Relaxed structures: AgInTe2

In AgInTe2, one In atom in 8 was replaced by Pt or Au. All runs used one cell of 32 atoms, in which the atoms and the lattice relaxed.

Pt substituting for In in AgInTe2 (I-42d), 1 in 8, relaxed in r2SCAN:
{"group": "I-4", "cell": {"a": 9.194, "c": 25.237}, "sites": [["Ag", "4e", 0, 0, 0.2475], ["Ag", "4f", 0, 0.5, 0.0019], ["Ag", "8g", 0.2422, 0.2471, 0.3763], ["In", "2a", 0, 0, 0], ["In", "2c", 0, 0.5, 0.25], ["In", "2d", 0, 0.5, 0.75], ["In", "8g", 0.2401, 0.7503, 0.3789], ["Pt", "2b", 0, 0, 0.5], ["Te", "8g", 0.0008, 0.2453, 0.6872], ["Te", "8g", 0.0022, 0.2526, 0.9372], ["Te", "8g", 0.0024, 0.749, 0.1851], ["Te", "8g", 0.0071, 0.2401, 0.4452]]}

Pt substituting for In in AgInTe2 (I-42d), 1 in 8, relaxed in PBEsol:
{"group": "I-4", "cell": {"a": 9.069, "c": 25.113}, "sites": [["Ag", "4e", 0, 0, 0.2478], ["Ag", "4f", 0, 0.5, 0.0021], ["Ag", "8g", 0.2443, 0.2471, 0.3763], ["In", "2a", 0, 0, 0], ["In", "2c", 0, 0.5, 0.25], ["In", "2d", 0, 0.5, 0.75], ["In", "8g", 0.2387, 0.7498, 0.379], ["Pt", "2b", 0, 0, 0.5], ["Te", "8g", 0.0017, 0.7573, 0.6871], ["Te", "8g", 0.0039, 0.2557, 0.9373], ["Te", "8g", 0.0051, 0.7521, 0.1853], ["Te", "8g", 0.0112, 0.2411, 0.4451]]}

Au substituting for In in AgInTe2 (I-42d), 1 in 8, relaxed in r2SCAN:
{"group": "I-4", "cell": {"a": 9.129, "c": 25.785}, "sites": [["Ag", "4e", 0, 0, 0.2511], ["Ag", "4f", 0, 0.5, 0.0037], ["Ag", "8g", 0.2478, 0.2522, 0.3758], ["Au", "2b", 0, 0, 0.5], ["In", "2a", 0, 0, 0], ["In", "2c", 0, 0.5, 0.25], ["In", "2d", 0, 0.5, 0.75], ["In", "8g", 0.2428, 0.7488, 0.3769], ["Te", "8g", 0.0007, 0.2542, 0.938], ["Te", "8g", 0.0018, 0.7532, 0.1875], ["Te", "8g", 0.002, 0.7517, 0.6865], ["Te", "8g", 0.0061, 0.2443, 0.4399]]}

Au substituting for In in AgInTe2 (I-42d), 1 in 8, relaxed in PBEsol:
{"group": "I-4", "cell": {"a": 9.012, "c": 25.609}, "sites": [["Ag", "4e", 0, 0, 0.251], ["Ag", "4f", 0, 0.5, 0.0032], ["Ag", "8g", 0.2478, 0.7484, 0.1243], ["Au", "2b", 0, 0, 0.5], ["In", "2a", 0, 0, 0], ["In", "2c", 0, 0.5, 0.25], ["In", "2d", 0, 0.5, 0.75], ["In", "8g", 0.2418, 0.7487, 0.377], ["Te", "8g", 0.003, 0.2568, 0.9379], ["Te", "8g", 0.0042, 0.7559, 0.1875], ["Te", "8g", 0.0046, 0.7544, 0.6864], ["Te", "8g", 0.0093, 0.2455, 0.4404]]}
